Relaxed structures: InGa5AsSb5

One point defect at a time was put into InGa5AsSb5: Sb-on-Ga antisite (site 5 of 5); Sb vacancy (site 5 of 5). The perfect cell has 36 atoms. Its lattice was held, and the atoms relaxed.

InGa5AsSb5 (P3m1), relaxed in r2SCAN:
{"group": "P3m1", "cell": {"a": 4.336, "c": 21.274}, "sites": [["As", "1c", "2/3", "1/3", 0.2104], ["Ga", "1a", 0, 0, 0.0112], ["Ga", "1a", 0, 0, 0.492], ["Ga", "1b", "1/3", "2/3", 0.1782], ["Ga", "1b", "1/3", "2/3", 0.6583], ["Ga", "1c", "2/3", "1/3", 0.3259], ["In", "1c", "2/3", "1/3", 0.8327], ["Sb", "1a", 0, 0, 0.3676], ["Sb", "1a", 0, 0, 0.8868], ["Sb", "1b", "1/3", "2/3", 0.0527], ["Sb", "1b", "1/3", "2/3", 0.5338], ["Sb", "1c", "2/3", "1/3", 0.7004]]}

InGa5AsSb5 (P3m1), relaxed in PBEsol:
{"group": "P3m1", "cell": {"a": 4.319, "c": 21.189}, "sites": [["As", "1c", "2/3", "1/3", 0.2101], ["Ga", "1a", 0, 0, 0.0112], ["Ga", "1a", 0, 0, 0.4921], ["Ga", "1b", "1/3", "2/3", 0.1783], ["Ga", "1b", "1/3", "2/3", 0.6585], ["Ga", "1c", "2/3", "1/3", 0.3259], ["In", "1c", "2/3", "1/3", 0.8326], ["Sb", "1a", 0, 0, 0.3676], ["Sb", "1a", 0, 0, 0.8867], ["Sb", "1b", "1/3", "2/3", 0.0527], ["Sb", "1b", "1/3", "2/3", 0.5339], ["Sb", "1c", "2/3", "1/3", 0.7004]]}

A neutral Sb-on-Ga antisite (site 5 of 5) in InGa5AsSb5 (P3m1), 36-atom cell, spin-polarized, relaxed in r2SCAN:
{"group": "P31m", "cell": {"a": 7.51, "c": 21.274}, "sites": [["As", "3c", 0, 0.6672, 0.7909], ["Ga", "1a", 0, 0, 0.8218], ["Ga", "2b", "1/3", "2/3", 0.3437], ["Ga", "2b", "1/3", "2/3", 0.822], ["Ga", "3c", 0, 0.3322, 0.9867], ["Ga", "3c", 0, 0.338, 0.5119], ["Ga", "3c", 0, 0.6673, 0.676], ["In", "3c", 0, 0.6646, 0.1625], ["Sb", "1a", 0, 0, 0.3399], ["Sb", "1a", 0, 0, 0.4782], ["Sb", "1a", 0, 0, 0.9459], ["Sb", "2b", "1/3", "2/3", 0.468], ["Sb", "2b", "1/3", "2/3", 0.9468], ["Sb", "3c", 0, 0.3319, 0.1107], ["Sb", "3c", 0, 0.3351, 0.6352], ["Sb", "3c", 0, 0.6332, 0.2938]]}

A neutral Sb-on-Ga antisite (site 5 of 5) in InGa5AsSb5 (P3m1), 36-atom cell, spin-polarized, relaxed in PBEsol:
{"group": "P31m", "cell": {"a": 7.481, "c": 21.189}, "sites": [["As", "3c", 0, 0.6669, 0.7913], ["Ga", "1a", 0, 0, 0.8216], ["Ga", "2b", "1/3", "2/3", 0.3447], ["Ga", "2b", "1/3", "2/3", 0.8219], ["Ga", "3c", 0, 0.3323, 0.9862], ["Ga", "3c", 0, 0.3379, 0.5114], ["Ga", "3c", 0, 0.6669, 0.6759], ["In", "3c", 0, 0.6648, 0.1626], ["Sb", "1a", 0, 0, 0.3396], ["Sb", "1a", 0, 0, 0.4771], ["Sb", "1a", 0, 0, 0.9461], ["Sb", "2b", "1/3", "2/3", 0.4686], ["Sb", "2b", "1/3", "2/3", 0.9469], ["Sb", "3c", 0, 0.3319, 0.1106], ["Sb", "3c", 0, 0.3342, 0.635], ["Sb", "3c", 0, 0.634, 0.2941]]}

A neutral Sb vacancy (site 5 of 5) in InGa5AsSb5 (P3m1), 36-atom cell, spin-polarized, relaxed in r2SCAN:
{"group": "P31m", "cell": {"a": 7.51, "c": 21.274}, "sites": [["As", "3c", 0, 0.333, 0.7914], ["Ga", "1a", 0, 0, 0.5057], ["Ga", "1a", 0, 0, 0.9769], ["Ga", "2b", "1/3", "2/3", 0.507], ["Ga", "2b", "1/3", "2/3", 0.9984], ["Ga", "3c", 0, 0.3331, 0.6746], ["Ga", "3c", 0, 0.6671, 0.8238], ["Ga", "3c", 0, 0.6683, 0.3385], ["In", "3c", 0, 0.2587, 0.1609], ["Sb", "1a", 0, 0, 0.6317], ["Sb", "2b", "1/3", "2/3", 0.1224], ["Sb", "2b", "1/3", "2/3", 0.6325], ["Sb", "3c", 0, 0.3313, 0.2956], ["Sb", "3c", 0, 0.6591, 0.9514], ["Sb", "3c", 0, 0.6649, 0.4643]]}

A neutral Sb vacancy (site 5 of 5) in InGa5AsSb5 (P3m1), 36-atom cell, spin-polarized, relaxed in PBEsol (doubtful: this method may have relaxed the cell to another structure than the given one):
{"group": "P31m", "cell": {"a": 7.481, "c": 21.189}, "sites": [["As", "3c", 0, 0.3336, 0.7938], ["Ga", "1a", 0, 0, 0.0047], ["Ga", "1a", 0, 0, 0.5057], ["Ga", "2b", "1/3", "2/3", 0.5067], ["Ga", "2b", "1/3", "2/3", 0.9954], ["Ga", "3c", 0, 0.3333, 0.677], ["Ga", "3c", 0, 0.6679, 0.3354], ["Ga", "3c", 0, 0.6708, 0.8272], ["In", "3c", 0, 0.2537, 0.1542], ["Sb", "1a", 0, 0, 0.6319], ["Sb", "2b", "1/3", "2/3", 0.1201], ["Sb", "2b", "1/3", "2/3", 0.6324], ["Sb", "3c", 0, 0.3303, 0.2909], ["Sb", "3c", 0, 0.665, 0.4619], ["Sb", "3c", 0, 0.6704, 0.9545]]}
